Relaxed structures: Sn5Ge2Si5

The amount of Al in Sn5Ge2Si5 was varied, by putting it in place of one Si atom (site 4 of 5) in cells of 24 and 12 atoms. In each cell the atoms and the lattice relaxed.

Sn5Ge2Si5 (Pm), relaxed in HSE06:
{"group": "Pm", "cell": {"a": 7.299, "b": 4.197, "c": 10.337, "beta": 90.1}, "sites": [["Ge", "1a", 0.337, 0, 0.8173], ["Ge", "1b", 0.1669, 0.5, 0.4281], ["Si", "1a", 0.6666, 0, 0.4036], ["Si", "1a", 0.6679, 0, 0.1749], ["Si", "1a", 0.9914, 0, 0.7614], ["Si", "1b", 0.5087, 0.5, 0.7507], ["Si", "1b", 0.8293, 0.5, 0.8272], ["Sn", "1a", 0.3507, 0, 0.0733], ["Sn", "1a", 0.9894, 0, 0.5088], ["Sn", "1b", 0.1648, 0.5, 0.1769], ["Sn", "1b", 0.5095, 0.5, 0.4987], ["Sn", "1b", 0.8177, 0.5, 0.0791]]}

Al substituting for Si (site 4 of 5) in Sn5Ge2Si5 (Pm), 10% Al, relaxed in r2SCAN:
24
Lattice="0 8.3676 0 -7.2916 4.1838 -0.0078 0.0106 -4.1838 10.4721" pbc="T T T"
Sn -2.54 8.368 0.74
Sn -2.56 4.184 0.76
Sn -5.968 6.258 0.777
Sn -5.968 10.477 0.777
Si -4.876 8.368 1.726
Sn -1.188 2.092 1.914
Si -4.873 4.184 1.863
Sn -1.188 6.275 1.914
Al -4.835 8.368 4.14
Si -4.838 4.184 4.243
Ge -1.23 2.123 4.515
Ge -1.23 6.245 4.515
Sn -3.726 2.085 5.258
Sn -7.217 4.184 5.313
Sn -3.726 6.283 5.258
Sn -7.166 8.368 5.34
Si -3.694 2.111 7.861
Si -3.694 6.256 7.861
Si -7.241 8.368 7.933
Si -7.225 4.184 7.951
Ge -2.453 0 8.565
Si -6.05 2.076 8.639
Ge -2.428 4.184 8.582
Si -6.05 6.291 8.639

Al substituting for Si (site 4 of 5) in Sn5Ge2Si5 (Pm), 10% Al, relaxed in PBEsol:
24
Lattice="0 8.333 0 -7.2673 4.1665 -0.0095 0.0131 -4.1665 10.4482" pbc="T T T"
Sn -2.555 4.167 0.748
Sn -2.524 8.333 0.723
Sn -5.954 6.226 0.765
Sn -5.954 10.44 0.765
Si -4.86 8.333 1.699
Sn -1.186 2.085 1.923
Si -4.859 4.167 1.861
Sn -1.186 6.248 1.923
Al -4.798 8.333 4.104
Si -4.824 4.167 4.234
Ge -1.229 2.122 4.521
Ge -1.229 6.211 4.521
Sn -3.724 2.076 5.258
Sn -7.191 4.167 5.306
Sn -3.724 6.257 5.258
Sn -7.112 8.333 5.328
Si -3.684 2.102 7.853
Si -7.197 4.167 7.937
Si -3.684 6.231 7.853
Si -7.209 8.333 7.913
Ge -2.441 0 8.534
Ge -2.412 4.167 8.546
Si -6.031 2.067 8.613
Si -6.031 6.266 8.613

Al substituting for Si (site 4 of 5) in Sn5Ge2Si5 (Pm), 10% Al, relaxed in HSE06:
24
Lattice="0 8.3499 0 -7.2844 4.175 -0.0083 0.0114 -4.175 10.4716" pbc="T T T"
Sn -2.54 8.35 0.737
Sn -2.56 4.175 0.759
Sn -5.962 6.245 0.774
Sn -5.962 10.455 0.774
Si -4.871 8.35 1.725
Sn -1.184 2.088 1.915
Si -4.869 4.175 1.862
Sn -1.184 6.262 1.915
Al -4.827 8.35 4.137
Si -4.835 4.175 4.243
Ge -1.23 2.119 4.514
Ge -1.23 6.231 4.514
Sn -3.724 2.083 5.259
Sn -7.208 4.175 5.314
Sn -3.724 6.267 5.259
Sn -7.155 8.35 5.342
Si -3.691 2.107 7.859
Si -7.217 4.175 7.948
Si -3.691 6.243 7.859
Si -7.232 8.35 7.931
Ge -2.45 0 8.566
Si -6.044 2.072 8.641
Ge -2.424 4.175 8.582
Si -6.044 6.278 8.641

Al substituting for Si (site 4 of 5) in Sn5Ge2Si5 (Pm), 20% Al, relaxed in r2SCAN:
12
Lattice="0 4.1146 0 7.3544 0 0.0315 -0.0442 0 -10.6194" pbc="T T T"
Sn 1.266 2.057 -9.87
Sn 4.731 0 -9.848
Si 2.398 0 -8.846
Sn 6.134 2.057 -8.619
Al 2.426 0 -6.407
Ge 6.074 2.057 -6.004
Sn 0.081 0 -5.186
Sn 3.612 2.057 -5.188
Si 0.028 0 -2.572
Si 3.618 2.057 -2.593
Ge 4.894 0 -1.875
Si 1.224 2.057 -1.861

Al substituting for Si (site 4 of 5) in Sn5Ge2Si5 (Pm), 20% Al, relaxed in PBEsol:
12
Lattice="0 4.097 0 7.3287 0 0.0343 -0.0481 0 -10.5976" pbc="T T T"
Sn 1.249 2.049 -9.859
Sn 4.716 0 -9.839
Si 2.385 0 -8.841
Sn 6.107 2.049 -8.583
Al 2.427 0 -6.408
Ge 6.043 2.049 -5.971
Sn 0.095 0 -5.171
Sn 3.579 2.049 -5.158
Si 0.031 0 -2.565
Si 3.599 2.049 -2.57
Ge 4.882 0 -1.884
Si 1.217 2.049 -1.864

Al substituting for Si (site 4 of 5) in Sn5Ge2Si5 (Pm), 20% Al, relaxed in HSE06:
12
Lattice="0 4.1014 0 7.3492 0 0.0344 -0.0483 0 -10.626" pbc="T T T"
Sn 4.724 0 -9.853
Sn 1.259 2.051 -9.878
Si 2.394 0 -8.858
Sn 6.13 2.051 -8.622
Al 2.413 0 -6.42
Ge 6.067 2.051 -6.008
Sn 0.079 0 -5.184
Sn 3.61 2.051 -5.181
Si 0.028 0 -2.575
Si 3.612 2.051 -2.59
Ge 4.892 0 -1.871
Si 1.223 2.051 -1.857
